Relaxed structures: FeCo5Ga2

In FeCo5Ga2, every Ga atom was replaced by Al, Zn or Ge. Each began in the structure of FeCo5Ga2, and the atoms and the lattice relaxed within its symmetry.

FeCo5Ga2 (I4/mmm), spin-polarized, relaxed in PBEsol (VASP):
{"group": "I4/mmm", "cell": {"a": 3.969, "c": 11.309}, "sites": [["Co", "2b", 0, 0, 0.5], ["Co", "8g", 0, 0.5, 0.1211], ["Fe", "2a", 0, 0, 0], ["Ga", "4e", 0, 0, 0.2502]]}

FeCo5Ga2 (I4/mmm), spin-polarized, relaxed in r2SCAN (GPAW):
{"group": "I4/mmm", "cell": {"a": 4.059, "c": 11.349}, "sites": [["Co", "2b", 0, 0, 0.5], ["Co", "8g", 0, 0.5, 0.1189], ["Fe", "2a", 0, 0, 0], ["Ga", "4e", 0, 0, 0.25]]}

FeCo5Al2 (I4/mmm), spin-polarized, relaxed in r2SCAN (GPAW):
{"group": "I4/mmm", "cell": {"a": 4.031, "c": 11.372}, "sites": [["Al", "4e", 0, 0, 0.2501], ["Co", "2b", 0, 0, 0.5], ["Co", "8g", 0, 0.5, 0.1193], ["Fe", "2a", 0, 0, 0]]}

FeCo5Zn2 (I4/mmm), spin-polarized, relaxed in r2SCAN (GPAW):
{"group": "I4/mmm", "cell": {"a": 3.997, "c": 11.606}, "sites": [["Co", "2b", 0, 0, 0.5], ["Co", "8g", 0, 0.5, 0.1165], ["Fe", "2a", 0, 0, 0], ["Zn", "4e", 0, 0, 0.25]]}

FeCo5Ge2 (I4/mmm), spin-polarized, relaxed in PBEsol (VASP):
{"group": "I4/mmm", "cell": {"a": 4.019, "c": 11.063}, "sites": [["Co", "2b", 0, 0, 0.5], ["Co", "8g", 0, 0.5, 0.1266], ["Fe", "2a", 0, 0, 0], ["Ge", "4e", 0, 0, 0.2508]]}

FeCo5Ge2 (I4/mmm), spin-polarized, relaxed in r2SCAN (GPAW) (doubtful):
{"group": "I4/mmm", "cell": {"a": 4.113, "c": 11.12}, "sites": [["Co", "2b", 0, 0, 0.5], ["Co", "8g", 0, 0.5, 0.1229], ["Fe", "2a", 0, 0, 0], ["Ge", "4e", 0, 0, 0.2526]]}
